Crystal record: La2Cu2Sn (Immm)

This crystal was built from La2Pd2Sn (Immm) by replacing Pd by Cu.

r2SCAN: meta-GGA DFT, gave the structure
HSE06: hybrid DFT, relaxed for itself
PBEsol: plane-wave DFT, relaxed for itself

Computing times, on virtual CPUs of a shared AMD EPYC server
Method | k-points | One run
r2SCAN | 11×11×11 | 1.8 min on 1 CPU
PBEsol | 11×11×11 | 71 s on 1 CPU
r2SCAN+rVV10+SOC | 11×11×11 | 2.3 min on 2 CPUs
HSE06 | 9×9×9 | 37 s on 12 CPUs
HISS+SOC | 9×9×9 | 3.2 min on 16 CPUs
One run is the wall time to compute the 5-atom cell from scratch, at fixed geometry with those k-points, plus any analysis of its bands, orbitals and charges, which differs between methods.

The plasma energy is the unscreened one, from the bands' slopes on the Fermi surface, which was sampled on a fine grid of its own, and not on the k-mesh. It is not the plasmon's energy, which is shifted by transitions between bands. Among metals that have been measured, Drude fits to optical data mostly come within 10% of such values for simple and noble metals. They are up to about 40% lower for transition metals and their compounds, and lower still for strongly correlated ones. The mean over directions is a root mean square. The resistivity is only the part that phonons cause in a perfect, ordered crystal, by the Boltzmann equation with harmonic phonons and no thermal expansion. In tests, half of 74 compounds measured 1.1 to 2 times r2SCAN's value, or 1.2 to 2.1 times PBEsol's, in part from their defects. A quarter measured more, carbides often several times as much, and a few about a third less than was computed. The mean over directions is the inverse of the mean conductivity, and is near a polycrystal's value. HSE06 tends to make a metal's bands too wide and its moments too large, so a GGA is often nearer to measurement.

Orthorhombic, Immm (No. 71), with a = 4.347 Å, b = 6.001 Å, c = 9.114 Å
Cu 4g (0, 0.289, 0)
Sn 2b (1/2, 0, 0)
La 4i (0, 0, 0.300)

Method | Formation energy (eV/atom) | Volume per atom (Å³) | Resistivity from phonons at 300 K (mean over directions), in μΩ cm | Drude plasma energy (mean over directions), in eV
r2SCAN | −0.460 | 23.77 | 62.2 | 3.21
HSE06 | −0.485 | 24.08 | n/a | n/a
PBEsol | −0.433 | 22.82 | 54.2 | 3.31

It has no band gap in r2SCAN. It has none in HSE06 or HISS+SOC either.

At 0 K, r2SCAN finds no imaginary vibration in a supercell of 320 atoms.